Relaxed structures from a DFT study of interstitial Al in C (Fd-3m)

They can include metastable forms and reference structures, such as a clean host or a free molecule. Learned potentials proposed many of the starting structures, and made any amorphous part.

A periodic cell (AlC280, charge +2, net moment 1 μB), relaxed in r2SCAN:
281
Lattice="0 -7.1195 10.6792 -7.1195 -10.6792 0 10.6792 0 -7.1195" pbc="T T T"
C 4.013 -10.229 -6.665
C 9.34 -1.352 -6.655
C 3.113 -9.343 -5.777
C 4.894 -7.563 -5.787
C 6.675 -5.785 -5.786
C 8.456 -4.009 -5.783
C 8.446 -0.473 -5.749
C 2.222 -10.235 -4.887
C 4.004 -8.45 -4.894
C 5.784 -6.674 -4.898
C 7.565 -4.897 -4.897
C 5.781 -3.122 -4.891
C 9.346 -3.118 -4.895
C 7.559 -1.352 -4.876
C 3.119 -11.117 -4.009
C 1.331 -9.34 -4.001
C 4.895 -9.34 -4.008
C 3.112 -7.562 -4.005
C 6.675 -7.565 -4.011
C 4.892 -5.786 -4.009
C 6.674 -4.007 -4.007
C 4.893 -2.23 -4.001
C 8.456 -2.228 -4.002
C 6.669 -0.45 -3.993
C 2.229 -12.002 -3.127
C 0.442 -10.228 -3.116
C 4.007 -10.228 -3.118
C 2.223 -8.45 -3.115
C 5.786 -8.452 -3.12
C 0.443 -6.672 -3.111
C 4.002 -6.673 -3.118
C 7.566 -6.675 -3.126
C 2.225 -4.895 -3.114
C 5.782 -4.896 -3.121
C 4.006 -3.119 -3.113
C 7.565 -3.113 -3.121
C 5.782 -1.34 -3.109
C 3.128 -12.881 -2.252
C -2.224 -11.127 -2.22
C 1.337 -11.109 -2.238
C 4.9 -11.116 -2.233
C -0.447 -9.342 -2.222
C 3.115 -9.338 -2.229
C 1.333 -7.562 -2.224
C 4.89 -7.564 -2.232
C -0.445 -5.783 -2.222
C 3.113 -5.785 -2.225
C 6.67 -5.786 -2.24
C 1.338 -4.007 -2.223
C 4.897 -4.008 -2.224
C 8.466 -3.991 -2.248
C 3.119 -2.23 -2.223
C 6.678 -2.223 -2.226
C 2.244 -13.756 -1.381
C 0.45 -11.991 -1.357
C 7.561 -4.881 -1.368
C 4.014 -11.999 -1.346
C -1.335 -10.232 -1.333
C 2.227 -10.225 -1.342
C 5.788 -10.231 -1.34
C -3.112 -8.452 -1.332
C 0.444 -8.452 -1.335
C 4.003 -8.452 -1.338
C 7.568 -8.464 -1.349
C -1.334 -6.673 -1.333
C 2.223 -6.674 -1.336
C 5.775 -6.671 -1.344
C 0.446 -4.895 -1.334
C 4.003 -4.895 -1.335
C 2.229 -3.119 -1.334
C 5.788 -3.117 -1.333
C 4.008 -1.338 -1.333
C 8.481 -5.766 -0.564
C 3.217 -14.617 -0.547
C 1.345 -12.859 -0.489
C 4.921 -12.879 -0.458
C 3.121 -11.111 -0.456
C 4.89 -9.347 -0.451
C 6.644 -7.593 -0.472
C -3.999 -11.125 -0.443
C -0.443 -11.12 -0.449
C -2.223 -9.343 -0.444
C 1.334 -9.341 -0.449
C -4 -7.561 -0.444
C -0.444 -7.563 -0.445
C 3.109 -7.566 -0.448
C -2.223 -5.784 -0.444
C 1.335 -5.785 -0.446
C 4.885 -5.787 -0.444
C -0.442 -4.007 -0.443
C 3.116 -4.007 -0.444
C 6.688 -4.003 -0.441
C 1.343 -2.23 -0.443
C 4.899 -2.227 -0.442
C 9.505 -4.74 0.283
C 4.05 -13.755 0.427
C 0.47 -13.743 0.399
C -1.33 -12.015 0.444
C 2.236 -11.992 0.431
C 5.8 -12 0.441
C -3.11 -10.234 0.445
C 0.445 -10.231 0.441
C 4.005 -10.231 0.441
C -4.888 -8.451 0.447
C -1.333 -8.454 0.444
C 2.221 -8.456 0.443
C 5.767 -8.47 0.449
C 7.503 -6.758 0.404
C -3.112 -6.673 0.445
C 0.445 -6.675 0.443
C 3.993 -6.681 0.446
C -1.333 -4.896 0.445
C 2.224 -4.896 0.444
C 0.448 -3.118 0.445
C 4.002 -3.112 0.445
C 2.228 -1.334 0.445
C 5.761 -4.889 0.456
C 1.506 -14.467 1.163
C -4.003 -12.901 1.334
C -0.435 -12.903 1.334
C 3.157 -12.858 1.325
C -5.778 -11.122 1.337
C -2.221 -11.124 1.333
C 1.336 -11.119 1.329
C 4.906 -11.113 1.332
C 3.105 -9.351 1.333
C 6.669 -9.354 1.336
C -4 -9.343 1.334
C -0.444 -9.344 1.332
C -2.222 -7.564 1.332
C 1.333 -7.566 1.332
C 4.858 -7.594 1.342
C 8.453 -7.641 1.338
C -0.443 -5.785 1.332
C 3.109 -5.787 1.335
C 10.353 -5.765 1.311
C 1.338 -4.005 1.332
C 4.882 -3.998 1.343
C -0.441 -2.231 1.34
C 6.518 -5.819 1.406
Al 8.424 -5.558 1.367
C 4.037 -15.557 2.231
C -1.346 -13.788 2.231
C 2.269 -13.742 2.199
C -6.671 -12.01 2.222
C -3.115 -12.01 2.223
C 0.447 -12.012 2.22
C 4.025 -11.993 2.22
C -4.891 -10.23 2.224
C -1.332 -10.235 2.221
C 2.221 -10.237 2.223
C 5.785 -10.236 2.228
C -3.111 -8.454 2.222
C 0.446 -8.456 2.221
C 3.984 -8.473 2.229
C 7.55 -8.48 2.243
C -1.332 -6.676 2.22
C 2.222 -6.678 2.222
C 0.449 -4.896 2.218
C 3.994 -4.896 2.229
C 2.227 -3.112 2.22
C 9.386 -6.758 2.289
C 5.71 -6.729 2.256
C 7.281 -5.013 2.508
C 3.109 -14.679 3.102
C -5.778 -12.898 3.106
C -2.23 -12.897 3.116
C 1.333 -12.902 3.105
C 4.898 -12.899 3.112
C -4.002 -11.12 3.111
C -0.444 -11.124 3.113
C 3.115 -11.123 3.113
C 6.675 -11.127 3.117
C 4.886 -9.354 3.119
C 8.454 -9.358 3.126
C -2.222 -9.346 3.109
C 1.332 -9.347 3.113
C -0.442 -7.566 3.108
C 3.103 -7.571 3.118
C 6.652 -7.59 3.138
C -2.221 -5.785 3.107
C 1.34 -5.784 3.106
C 4.855 -5.793 3.144
C -0.437 -4.003 3.105
C 3.116 -4.001 3.111
C -0.529 -14.661 3.199
C 1.263 -16.498 3.273
C 2.211 -15.565 4.029
C -3.119 -13.79 4.008
C 0.437 -13.788 4.017
C 4.003 -13.793 4.002
C -4.891 -12.008 3.999
C -1.334 -12.011 4.004
C 2.224 -12.016 4.001
C 5.785 -12.015 4.006
C -3.111 -10.234 3.999
C 0.446 -10.236 4.002
C 4 -10.239 4.008
C 7.562 -10.243 4.012
C -1.331 -8.458 3.995
C 2.221 -8.46 4.005
C 5.771 -8.472 4.019
C 0.454 -6.677 3.992
C 3.985 -6.684 4.019
C -1.327 -4.891 3.989
C 2.236 -4.893 3.992
C 0.456 -3.106 3.988
C -1.399 -15.571 4.069
C 7.532 -6.727 4.08
C -0.476 -16.471 4.937
C -2.258 -14.681 4.929
C 1.323 -14.675 4.91
C -4 -12.896 4.89
C -0.448 -12.897 4.903
C 3.111 -12.905 4.892
C -2.222 -11.122 4.892
C 1.334 -11.126 4.893
C 4.892 -11.128 4.896
C 6.67 -9.355 4.904
C -4.004 -9.346 4.885
C -0.444 -9.346 4.891
C 3.112 -9.348 4.897
C -2.222 -7.57 4.877
C 1.336 -7.566 4.892
C 4.885 -7.571 4.906
C -0.424 -5.777 4.868
C 3.109 -5.785 4.9
C 1.364 -3.995 4.865
C -1.313 -6.682 5.75
C 0.495 -4.882 5.735
C -3.131 -15.573 5.804
C 0.434 -15.572 5.8
C -4.881 -13.784 5.776
C -1.341 -13.791 5.795
C 2.221 -13.79 5.789
C -3.109 -12.01 5.783
C 0.445 -12.012 5.788
C 4.002 -12.017 5.783
C -1.331 -10.237 5.781
C 2.225 -10.238 5.784
C 0.449 -8.458 5.781
C 4.001 -8.461 5.79
C 2.23 -6.678 5.782
C 5.768 -6.682 5.808
C -2.235 -16.465 6.69
C -4.005 -14.677 6.681
C -0.451 -14.68 6.685
C -2.224 -12.899 6.679
C 1.333 -12.901 6.678
C -3.997 -11.118 6.67
C -0.444 -11.124 6.676
C 3.114 -11.127 6.675
C -2.223 -9.352 6.667
C 1.338 -9.347 6.676
C -0.438 -7.564 6.669
C 3.117 -7.567 6.677
C 1.357 -5.777 6.658
C 0.478 -6.682 7.546
C -3.117 -17.357 7.573
C -4.885 -15.568 7.565
C -1.339 -15.573 7.572
C -3.112 -13.789 7.568
C -1.333 -12.012 7.567
C -3.111 -10.236 7.564
C 0.45 -10.239 7.564
C -1.322 -8.475 7.554
C 2.232 -8.461 7.565
C -5.763 -14.665 8.448
C -4.001 -16.462 8.458
C -2.224 -14.681 8.458
C -3.997 -12.896 8.454
C -2.222 -11.124 8.456
C -0.437 -9.354 8.457
C 1.351 -7.571 8.455
C -4.886 -17.354 9.346
C -4.883 -13.784 9.345
C -3.111 -12.012 9.346
C -1.332 -10.24 9.347
C 0.459 -8.466 9.344
C -5.77 -16.463 10.24
C -0.418 -7.593 10.266

A periodic cell (AlC128, charge +2, net moment 1 μB), relaxed in HSE06:
129
Lattice="7.1195 -7.1195 0 7.1195 0 7.1195 0 -7.1195 7.1195" pbc="T T T"
C 6.674 -5.787 1.342
C 4.888 -4.002 1.347
C 3.12 -2.223 1.332
C 1.34 -0.442 1.332
C 7.57 -8.446 2.22
C 5.782 -6.676 2.231
C 4 -4.899 2.236
C 2.232 -3.112 2.223
C 6.679 -7.559 3.112
C 4.894 -5.787 3.12
C 8.448 -5.787 3.116
C 3.119 -4.004 3.116
C 6.672 -4.009 3.117
C 1.354 -2.213 3.106
C 4.894 -2.234 3.111
C 3.092 -0.469 3.089
C 7.601 -10.206 3.99
C 9.339 -8.46 4.007
C 5.792 -8.441 3.996
C 4.005 -6.678 4.006
C 7.557 -6.676 4.006
C 2.234 -4.895 4.004
C 5.782 -4.898 4.007
C 4.005 -3.12 4.006
C 6.707 -9.314 4.888
C 4.898 -7.564 4.892
C 8.432 -7.584 4.899
C 3.121 -5.787 4.894
C 6.67 -5.787 4.896
C 1.354 -3.995 4.887
C 4.896 -4.008 4.895
C 8.442 -4.002 4.902
C 3.113 -2.234 4.894
C 6.679 -2.234 4.896
C 4.894 -0.52 4.899
C 10.08 -5.822 4.963
C 7.595 -12.003 5.79
C 5.825 -10.193 5.76
C 9.346 -10.236 5.786
C 4.008 -8.457 5.78
C 7.565 -8.454 5.784
C 11.108 -8.479 5.8
C 2.233 -6.678 5.783
C 5.782 -6.678 5.783
C 9.276 -6.727 5.813
C 4.005 -4.897 5.783
C 7.552 -4.899 5.789
C 5.783 -3.12 5.784
C 10.84 -5.025 6.062
C 6.669 -11.128 6.663
C 4.895 -9.35 6.662
C 8.449 -9.354 6.675
C 3.121 -7.568 6.67
C 6.669 -7.571 6.673
C 10.215 -7.591 6.695
C 1.349 -5.787 6.676
C 4.896 -5.787 6.669
C 8.422 -5.793 6.695
C 3.118 -4.008 6.672
C 6.674 -4.004 6.672
C 10.161 -3.985 6.749
C 4.896 -2.235 6.678
C 8.459 -2.223 6.671
C 6.703 -0.47 6.7
C 11.95 -5.824 6.826
C 7.572 -13.789 7.571
C 5.772 -12.01 7.589
C 9.345 -12.014 7.562
C 4.001 -10.234 7.571
C 7.559 -10.244 7.565
C 11.121 -10.237 7.561
C 2.229 -8.452 7.561
C 5.781 -8.465 7.557
C 9.331 -8.475 7.576
C 12.901 -8.461 7.571
C 4.006 -6.677 7.556
C 7.551 -6.685 7.569
C 11.095 -6.727 7.631
C 5.785 -4.895 7.554
C 9.298 -4.894 7.611
C 7.566 -3.112 7.558
C 4.896 -7.573 8.44
C 3.114 -5.786 8.441
C 6.682 -5.783 8.441
C 4.903 -3.994 8.435
C 6.685 -2.213 8.438
C 8.453 -11.131 8.455
C 6.671 -9.353 8.453
C 10.234 -9.354 8.46
C 8.448 -7.573 8.46
C 12.011 -7.583 8.477
C 10.214 -5.793 8.487
C 8.452 -4.001 8.459
C 9.338 -13.788 9.337
C 7.56 -12.016 9.347
C 11.117 -12.001 9.313
C 5.782 -10.239 9.347
C 9.341 -10.243 9.348
C 12.916 -10.206 9.307
C 4.007 -8.462 9.335
C 7.563 -8.466 9.344
C 11.122 -8.455 9.343
C 5.798 -6.687 9.315
C 7.594 -4.89 9.314
C 9.338 -6.685 9.357
C 4.917 -5.766 10.12
C 6.769 -3.944 10.142
C 10.245 -11.128 10.24
C 8.456 -9.352 10.239
C 12.021 -9.314 10.202
C 6.678 -7.569 10.231
C 10.236 -7.571 10.24
C 8.468 -5.783 10.228
C 13.058 -11.867 10.963
C 11.065 -13.87 11.084
C 9.319 -12.01 11.135
C 7.561 -10.239 11.126
C 11.144 -10.194 11.083
C 5.793 -8.475 11.116
C 9.35 -8.465 11.126
C 7.592 -6.688 11.11
C 12.189 -10.914 11.839
Al 11.983 -12.68 12.048
C 10.246 -9.35 12.015
C 8.47 -7.574 12.014
C 6.788 -5.771 11.994
C 9.337 -10.234 12.907
C 7.574 -8.464 12.902
C 12.946 -13.875 12.967

A periodic cell (AlC128, net moment 1 μB), relaxed in HSE06:
129
Lattice="7.1195 -7.1195 0 7.1195 0 7.1195 0 -7.1195 7.1195" pbc="T T T"
C 6.669 -5.773 1.33
C 4.886 -3.956 1.265
C 3.109 -2.19 1.302
C 1.332 -0.428 1.318
C 3.876 -4.754 2.063
C 7.583 -8.483 2.195
C 5.827 -6.758 2.216
C 2.197 -3.077 2.184
C 6.719 -7.674 3.04
C 3.06 -3.931 3.043
C 6.792 -3.873 2.99
C 4.884 -2.139 3.046
C 8.417 -5.765 3.097
C 1.338 -2.219 3.091
C 3.105 -0.416 3.092
C 5.189 -6.182 3.411
Al 5.111 -4.371 3.513
C 7.524 -6.75 3.919
C 3.923 -2.978 3.866
C 7.574 -10.24 3.985
C 5.775 -8.525 3.985
C 9.331 -8.429 3.983
C 4.003 -6.786 4.039
C 2.246 -4.88 3.977
C 6.278 -6.175 4.511
C 6.678 -9.371 4.874
C 4.816 -7.714 4.93
C 8.428 -7.554 4.861
C 3.151 -5.786 4.874
C 10.213 -5.762 4.871
C 1.356 -4 4.873
C 8.472 -3.917 4.874
C 3.121 -2.199 4.858
C 6.671 -2.185 4.885
C 4.888 -0.418 4.875
C 6.37 -4.933 5.07
C 5.247 -4.235 5.359
C 9.305 -6.642 5.745
C 7.572 -12.005 5.762
C 5.78 -10.244 5.766
C 9.369 -10.227 5.751
C 3.962 -8.515 5.79
C 7.563 -8.46 5.753
C 11.118 -8.427 5.763
C 5.687 -6.827 5.764
C 2.231 -6.657 5.765
C 4.037 -4.943 5.841
C 7.565 -4.661 5.82
C 5.835 -3.024 5.912
C 8.468 -9.337 6.638
C 6.666 -7.575 6.632
C 10.218 -7.535 6.646
C 8.401 -5.737 6.615
C 10.222 -3.982 6.642
C 6.681 -11.12 6.652
C 4.887 -9.351 6.654
C 3.11 -7.56 6.661
C 1.343 -5.769 6.655
C 4.887 -5.849 6.706
C 12.007 -5.769 6.654
C 3.14 -3.998 6.654
C 4.889 -2.174 6.688
C 8.46 -2.183 6.666
C 6.671 -0.417 6.661
C 6.746 -3.865 6.802
C 7.562 -13.772 7.549
C 5.778 -12.006 7.544
C 9.357 -11.997 7.536
C 3.994 -10.203 7.523
C 7.576 -10.218 7.525
C 2.22 -8.42 7.543
C 5.781 -8.435 7.525
C 9.343 -8.436 7.534
C 11.117 -6.652 7.545
C 7.542 -6.645 7.517
C 9.31 -4.868 7.517
C 11.127 -10.216 7.552
C 12.898 -8.42 7.563
C 3.996 -6.683 7.57
C 5.806 -4.882 7.584
C 7.596 -3.043 7.618
C 8.474 -11.111 8.411
C 6.691 -9.289 8.385
C 10.233 -9.333 8.432
C 12.01 -7.553 8.445
C 4.896 -7.544 8.43
C 8.456 -7.532 8.413
C 3.108 -5.772 8.441
C 6.68 -5.77 8.447
C 10.217 -5.756 8.411
C 4.894 -3.999 8.445
C 8.455 -3.973 8.444
C 6.681 -2.201 8.456
C 9.327 -13.769 9.331
C 7.575 -11.975 9.3
C 11.114 -12.003 9.33
C 9.341 -10.213 9.319
C 12.903 -10.233 9.328
C 5.824 -10.133 9.25
C 11.12 -8.453 9.322
C 4 -8.402 9.297
C 7.57 -8.413 9.306
C 5.783 -6.656 9.328
C 9.351 -6.652 9.317
C 7.572 -4.881 9.331
C 10.217 -11.117 10.214
C 12.004 -9.367 10.211
C 8.468 -9.292 10.205
C 10.237 -7.564 10.211
C 6.679 -7.538 10.212
C 4.889 -5.769 10.218
C 8.469 -5.768 10.213
C 6.678 -4.001 10.217
C 11.11 -13.771 11.106
C 9.312 -11.993 11.113
C 12.902 -12.006 11.106
C 7.587 -10.159 11.078
C 11.107 -10.239 11.104
C 5.777 -8.42 11.104
C 9.345 -8.431 11.097
C 7.57 -6.653 11.103
C 12.006 -11.123 11.992
C 10.217 -9.346 11.996
C 8.461 -7.54 11.993
C 6.678 -5.77 11.995
C 12.899 -13.773 12.886
C 11.11 -12.002 12.882
C 9.344 -10.195 12.88
C 7.565 -8.418 12.888

A periodic cell (AlC128, charge -2, net moment 1 μB), relaxed in HSE06:
129
Lattice="7.1195 -7.1195 0 7.1195 0 7.1195 0 -7.1195 7.1195" pbc="T T T"
C 6.661 -5.766 1.334
C 4.861 -3.936 1.257
C 3.101 -2.182 1.294
C 1.328 -0.423 1.315
C 3.873 -4.725 2.072
C 7.58 -8.482 2.191
C 5.834 -6.748 2.242
C 2.171 -3.064 2.175
C 6.726 -7.678 3.039
C 3.033 -3.898 3.003
C 6.748 -3.865 2.977
C 4.866 -2.144 3.04
C 8.408 -5.766 3.106
C 1.33 -2.209 3.084
C 3.101 -0.414 3.091
C 5.262 -6.202 3.481
Al 5.053 -4.435 3.516
C 3.882 -2.966 3.822
C 7.539 -6.774 3.932
C 7.573 -10.237 3.982
C 5.776 -8.529 3.986
C 9.331 -8.429 3.988
C 4.029 -6.776 4.046
C 2.247 -4.865 3.963
C 6.314 -6.221 4.549
C 3.122 -2.204 4.842
C 6.678 -9.372 4.875
C 4.812 -7.719 4.939
C 8.438 -7.559 4.865
C 3.158 -5.771 4.868
C 10.213 -5.764 4.873
C 1.355 -3.998 4.868
C 8.472 -3.926 4.883
C 6.668 -2.192 4.88
C 4.887 -0.422 4.874
C 6.441 -4.973 5.093
C 5.27 -4.247 5.304
C 9.373 -10.229 5.748
C 7.571 -12 5.762
C 5.778 -10.239 5.768
C 3.959 -8.513 5.789
C 7.568 -8.464 5.758
C 11.119 -8.434 5.76
C 5.698 -6.851 5.77
C 2.234 -6.647 5.758
C 9.311 -6.644 5.755
C 4.058 -4.936 5.843
C 7.588 -4.687 5.852
C 5.835 -3.045 5.884
C 8.472 -9.341 6.639
C 6.67 -7.581 6.641
C 8.419 -5.736 6.635
C 10.222 -3.979 6.644
C 6.675 -11.117 6.655
C 4.882 -9.342 6.65
C 3.107 -7.555 6.657
C 10.225 -7.537 6.651
C 1.341 -5.766 6.653
C 4.89 -5.848 6.699
C 12.006 -5.766 6.658
C 3.147 -4.002 6.652
C 4.894 -2.184 6.677
C 8.457 -2.181 6.661
C 6.67 -0.415 6.659
C 6.745 -3.87 6.795
C 7.556 -13.765 7.549
C 5.767 -11.995 7.549
C 9.355 -11.993 7.535
C 3.997 -10.193 7.514
C 7.574 -10.215 7.528
C 11.129 -10.218 7.549
C 2.216 -8.414 7.538
C 5.784 -8.434 7.526
C 9.345 -8.437 7.538
C 7.55 -6.647 7.524
C 9.319 -4.875 7.526
C 12.896 -8.42 7.561
C 3.998 -6.679 7.565
C 11.119 -6.646 7.555
C 5.808 -4.883 7.576
C 7.589 -3.045 7.611
C 8.467 -11.113 8.416
C 6.682 -9.287 8.387
C 10.236 -9.332 8.435
C 4.891 -7.54 8.425
C 8.461 -7.53 8.422
C 3.105 -5.772 8.44
C 6.68 -5.768 8.445
C 10.23 -5.73 8.423
C 4.896 -4 8.442
C 8.449 -3.967 8.435
C 12.016 -7.544 8.456
C 6.681 -2.2 8.45
C 5.815 -10.133 9.243
C 9.321 -13.764 9.333
C 7.555 -11.968 9.309
C 11.111 -12.002 9.328
C 9.338 -10.214 9.32
C 12.903 -10.233 9.325
C 3.998 -8.396 9.292
C 7.569 -8.415 9.306
C 11.124 -8.449 9.326
C 5.782 -6.657 9.325
C 9.361 -6.644 9.319
C 7.572 -4.878 9.327
C 10.214 -11.118 10.215
C 12.006 -9.368 10.212
C 8.463 -9.297 10.21
C 10.25 -7.554 10.217
C 6.676 -7.54 10.211
C 4.887 -5.77 10.215
C 8.471 -5.763 10.212
C 6.677 -4.001 10.216
C 11.109 -13.771 11.106
C 9.309 -11.994 11.118
C 12.899 -12.005 11.105
C 7.568 -10.175 11.078
C 11.105 -10.239 11.105
C 5.77 -8.427 11.099
C 9.347 -8.427 11.096
C 7.569 -6.651 11.101
C 12.005 -11.122 11.994
C 10.215 -9.344 11.998
C 8.461 -7.536 11.992
C 6.677 -5.768 11.995
C 12.896 -13.771 12.885
C 11.108 -12 12.883
C 9.344 -10.196 12.877
C 7.562 -8.418 12.882

A periodic cell (AlC128, charge +2, net moment 1 μB), relaxed in DD-RSH-CAM:
129
Lattice="7.1195 -7.1195 0 7.1195 0 7.1195 0 -7.1195 7.1195" pbc="T T T"
C 6.674 -5.787 1.342
C 4.888 -4.002 1.347
C 3.12 -2.223 1.332
C 1.34 -0.442 1.332
C 7.569 -8.446 2.22
C 5.781 -6.676 2.231
C 4 -4.899 2.236
C 2.232 -3.112 2.223
C 6.678 -7.559 3.112
C 4.895 -5.787 3.12
C 8.448 -5.787 3.116
C 3.119 -4.004 3.117
C 6.672 -4.009 3.117
C 1.354 -2.213 3.107
C 4.895 -2.234 3.111
C 3.092 -0.469 3.089
C 7.601 -10.206 3.99
C 9.339 -8.46 4.008
C 5.791 -8.441 3.997
C 4.005 -6.678 4.007
C 7.557 -6.676 4.007
C 2.234 -4.895 4.004
C 5.782 -4.898 4.007
C 4.005 -3.12 4.006
C 6.707 -9.314 4.888
C 4.898 -7.564 4.892
C 8.432 -7.584 4.899
C 3.121 -5.787 4.894
C 6.67 -5.787 4.896
C 1.355 -3.996 4.887
C 4.896 -4.008 4.895
C 8.442 -4.002 4.902
C 3.113 -2.235 4.894
C 6.679 -2.234 4.896
C 4.894 -0.521 4.9
C 10.08 -5.821 4.963
C 7.595 -12.003 5.79
C 5.825 -10.193 5.76
C 9.346 -10.237 5.786
C 4.008 -8.457 5.78
C 7.565 -8.454 5.784
C 11.108 -8.48 5.8
C 2.233 -6.678 5.783
C 5.782 -6.678 5.783
C 9.276 -6.727 5.812
C 4.005 -4.897 5.783
C 7.552 -4.899 5.789
C 5.783 -3.12 5.784
C 10.841 -5.024 6.061
C 6.669 -11.128 6.663
C 4.895 -9.35 6.662
C 8.449 -9.354 6.675
C 3.121 -7.568 6.67
C 6.669 -7.571 6.673
C 10.215 -7.591 6.694
C 1.349 -5.787 6.676
C 4.897 -5.787 6.669
C 8.423 -5.793 6.695
C 3.118 -4.008 6.672
C 6.674 -4.005 6.672
C 10.161 -3.986 6.749
C 4.896 -2.235 6.678
C 8.459 -2.224 6.672
C 6.704 -0.47 6.7
C 11.95 -5.823 6.827
C 7.572 -13.789 7.571
C 5.772 -12.01 7.588
C 9.345 -12.014 7.562
C 4.001 -10.235 7.57
C 7.559 -10.244 7.565
C 11.12 -10.237 7.561
C 2.229 -8.452 7.561
C 5.781 -8.465 7.557
C 9.331 -8.475 7.576
C 12.9 -8.461 7.571
C 4.006 -6.677 7.556
C 7.551 -6.685 7.569
C 11.096 -6.726 7.631
C 5.784 -4.895 7.554
C 9.298 -4.893 7.61
C 7.566 -3.112 7.558
C 4.896 -7.573 8.44
C 3.114 -5.786 8.441
C 6.682 -5.782 8.44
C 4.903 -3.994 8.434
C 6.685 -2.213 8.438
C 8.453 -11.131 8.455
C 6.671 -9.352 8.453
C 10.234 -9.354 8.46
C 8.449 -7.572 8.46
C 12.01 -7.583 8.477
C 10.215 -5.793 8.487
C 8.452 -4.002 8.459
C 9.338 -13.788 9.337
C 7.56 -12.016 9.347
C 11.117 -12.001 9.313
C 5.782 -10.239 9.347
C 9.341 -10.243 9.348
C 12.916 -10.206 9.307
C 4.007 -8.462 9.335
C 7.563 -8.465 9.344
C 11.123 -8.455 9.343
C 5.798 -6.686 9.315
C 7.593 -4.889 9.314
C 9.338 -6.685 9.357
C 4.918 -5.765 10.119
C 6.768 -3.945 10.142
C 10.245 -11.127 10.24
C 8.456 -9.352 10.238
C 12.02 -9.314 10.203
C 6.678 -7.569 10.232
C 10.236 -7.571 10.24
C 8.469 -5.783 10.228
C 13.057 -11.865 10.964
C 11.064 -13.871 11.084
C 9.319 -12.01 11.135
C 7.561 -10.239 11.126
C 11.145 -10.195 11.084
C 5.793 -8.476 11.116
C 9.35 -8.465 11.126
C 7.592 -6.687 11.11
C 12.187 -10.915 11.84
Al 11.983 -12.682 12.047
C 10.247 -9.35 12.015
C 8.47 -7.574 12.014
C 6.789 -5.771 11.994
C 9.337 -10.235 12.907
C 7.574 -8.464 12.902
C 12.946 -13.875 12.968

A periodic cell (AlC128, net moment 1 μB), relaxed in DD-RSH-CAM:
129
Lattice="7.1195 -7.1195 0 7.1195 0 7.1195 0 -7.1195 7.1195" pbc="T T T"
C 6.669 -5.772 1.33
C 4.886 -3.956 1.265
C 3.109 -2.191 1.302
C 1.332 -0.428 1.318
C 3.875 -4.754 2.064
C 7.582 -8.483 2.195
C 5.827 -6.758 2.217
C 2.196 -3.077 2.184
C 6.719 -7.673 3.039
C 3.059 -3.93 3.042
C 6.792 -3.875 2.992
C 4.883 -2.139 3.046
C 8.417 -5.765 3.097
C 1.338 -2.218 3.09
C 3.105 -0.416 3.092
C 5.19 -6.181 3.412
Al 5.11 -4.369 3.513
C 7.524 -6.75 3.919
C 3.922 -2.978 3.866
C 7.574 -10.24 3.985
C 5.775 -8.525 3.985
C 9.331 -8.429 3.983
C 4.004 -6.786 4.039
C 2.246 -4.88 3.976
C 6.279 -6.175 4.51
C 6.678 -9.371 4.874
C 4.815 -7.713 4.93
C 8.428 -7.554 4.861
C 3.152 -5.785 4.873
C 10.213 -5.762 4.871
C 1.356 -4 4.873
C 8.472 -3.917 4.874
C 3.121 -2.199 4.857
C 6.671 -2.186 4.885
C 4.888 -0.418 4.875
C 6.369 -4.936 5.074
C 5.249 -4.236 5.36
C 9.305 -6.642 5.745
C 7.572 -12.005 5.762
C 5.78 -10.244 5.766
C 9.369 -10.227 5.751
C 3.962 -8.515 5.789
C 7.562 -8.46 5.753
C 11.118 -8.427 5.763
C 5.687 -6.827 5.764
C 2.231 -6.657 5.765
C 4.038 -4.943 5.84
C 7.564 -4.66 5.82
C 5.835 -3.026 5.911
C 8.468 -9.337 6.638
C 6.665 -7.575 6.632
C 10.218 -7.536 6.647
C 8.401 -5.737 6.616
C 10.222 -3.982 6.642
C 6.68 -11.12 6.652
C 4.886 -9.351 6.653
C 3.11 -7.56 6.661
C 1.343 -5.768 6.655
C 4.886 -5.849 6.706
C 12.007 -5.769 6.654
C 3.141 -3.998 6.653
C 4.89 -2.174 6.688
C 8.46 -2.183 6.666
C 6.671 -0.417 6.661
C 6.746 -3.864 6.802
C 7.561 -13.772 7.549
C 5.778 -12.006 7.544
C 9.357 -11.997 7.535
C 3.995 -10.203 7.523
C 7.575 -10.218 7.525
C 2.22 -8.42 7.543
C 5.78 -8.435 7.525
C 9.343 -8.436 7.535
C 11.117 -6.652 7.545
C 7.542 -6.645 7.517
C 9.31 -4.867 7.517
C 11.127 -10.216 7.552
C 12.898 -8.42 7.563
C 3.996 -6.683 7.57
C 5.806 -4.882 7.584
C 7.596 -3.044 7.618
C 8.474 -11.111 8.411
C 6.69 -9.289 8.386
C 10.233 -9.333 8.432
C 12.01 -7.553 8.445
C 4.896 -7.544 8.43
C 8.456 -7.532 8.414
C 3.109 -5.772 8.441
C 6.679 -5.77 8.447
C 10.217 -5.756 8.411
C 4.894 -3.999 8.445
C 8.455 -3.972 8.443
C 6.682 -2.201 8.456
C 9.327 -13.769 9.331
C 7.575 -11.974 9.3
C 11.114 -12.003 9.33
C 9.341 -10.213 9.319
C 12.903 -10.233 9.328
C 5.824 -10.134 9.251
C 11.12 -8.453 9.322
C 4 -8.402 9.297
C 7.57 -8.413 9.306
C 5.782 -6.656 9.328
C 9.351 -6.652 9.317
C 7.572 -4.881 9.331
C 10.217 -11.116 10.214
C 12.005 -9.367 10.211
C 8.468 -9.292 10.206
C 10.238 -7.564 10.211
C 6.678 -7.538 10.212
C 4.889 -5.769 10.218
C 8.469 -5.768 10.213
C 6.678 -4.001 10.217
C 11.11 -13.771 11.106
C 9.313 -11.993 11.114
C 12.902 -12.006 11.106
C 7.587 -10.16 11.078
C 11.107 -10.239 11.104
C 5.776 -8.42 11.104
C 9.345 -8.431 11.096
C 7.57 -6.653 11.103
C 12.006 -11.123 11.992
C 10.218 -9.346 11.996
C 8.461 -7.54 11.993
C 6.678 -5.77 11.995
C 12.899 -13.773 12.886
C 11.11 -12.002 12.882
C 9.344 -10.195 12.879
C 7.564 -8.418 12.888
